Ba4Sc2Fe2O9 (Fmmm)

The starting structure is that of Ba4Sc2Cu2O9 (Fmmm), with Cu replaced by Fe.

VASP relaxed the atoms and the lattice in PBE+U, with PBE PAW potentials (O, Sc_sv, Fe_pv, Ba_sv_GW), a 520 eV cutoff, Gaussian smearing of 0.05 eV, U = 5.3 eV on Fe d and 4×4×4 k-points along the computed cell's own vectors. r2SCAN was run once at that geometry, with no U, from the same starting spins. The spins are collinear and spin–orbit coupling is left out, so no moment has an orbital part. An atom's moment is the part within a sphere round it, so the atoms' moments needn't add up to the cell's. In a test, such moments on V to Ni lay typically 0.2 to 0.4 μB from measured ordered moments. In a test, a search of spin orders like the one below ended with antiparallel spins for three in four known antiferromagnets, and with parallel ones for seven in eight ferromagnets.

Computing times, on virtual CPUs of a shared server
Method | k-points | Work | Runs | Total CPU time
PBE+U (VASP) | 4×4×4 | 1 cell of 17 atoms, relaxed | 5 | 2.7 h
r2SCAN (VASP) | 4×4×4 | 1 cell of 17 atoms, fixed geometry | 1 | 83 min
A total includes any relaxation, mostly from another method's geometry, and further runs for band edges, spin states, other properties or references, whose cells and meshes can differ.

The PBE+U formation energy is against the pure elements, each relaxed by the same method but with no U on Fe. It includes the fitted corrections of Wang et al. (2021) that the Materials Project uses: −0.687 eV for each O and −2.256 eV for each Fe. In a test on known compounds, such values lay typically 0.05 eV per atom from measured enthalpies, and over 0.18 in one case of ten. It doesn't show whether the crystal is stable against other compounds.

Property | Method and value
Net spin moment of the 17-atom cell | PBE+U gives 0.00 μB, r2SCAN gives 0.00 μB
Formation energy | PBE+U gives −2.955 eV/atom
Volume | PBE+U gives 16.77 Å³ per atom

In PBE+U the state given has antiparallel spins that cancel, and a gap at the computed k-points. Its spins started with sizes of 5 μB on Fe. The crystal was first relaxed from a start with parallel spins, and one other pattern of signs was then tried at that geometry. That lay 56 meV per atom of Fe below the first state, so it was relaxed in its turn and is the one given. The first had parallel spins, with a net moment of 8.00 μB for this cell. An order that wasn't tried may lie lower. The relaxation kept the symmetry of the atoms and their starting spins. Any distortions of under 0.02 Å were then averaged out.

The crystal is orthorhombic (Fmmm). Its 17-atom cell in POSCAR format:
Ba4Sc2Fe2O9
1.0
0 4.2709 8.0188
4.1626 0 8.0188
4.1626 4.2709 0
O Sc Fe Ba
9 2 2 4
Direct
0.9004 0.3239 0.6761
0.3239 0.9004 0.0996
0.6761 0.0996 0.9004
0.0996 0.6761 0.3239
0.7376 0.7376 0.2624
0.2624 0.2624 0.7376
0.25 0.25 0.25
0.75 0.75 0.75
0.5 0.5 0.5
0.5 0 0
0 0.5 0.5
0.7235 0.2765 0.7235
0.2765 0.7235 0.2765
0.8874 0.3825 0.1126
0.3825 0.8874 0.6175
0.6175 0.1126 0.3825
0.1126 0.6175 0.8874

Spin moments in μB, in the same order of atoms:
PBE+U: 0.06 −0.06 0.06 −0.06 0.00 0.00 0.00 0.00 0.00 0.00 0.00 3.62 −3.62 0.00 0.00 0.00 0.00
r2SCAN: 0.12 −0.12 0.12 −0.12 0.00 0.00 0.00 0.00 0.00 0.00 0.00 3.44 −3.44 0.00 0.00 0.00 0.00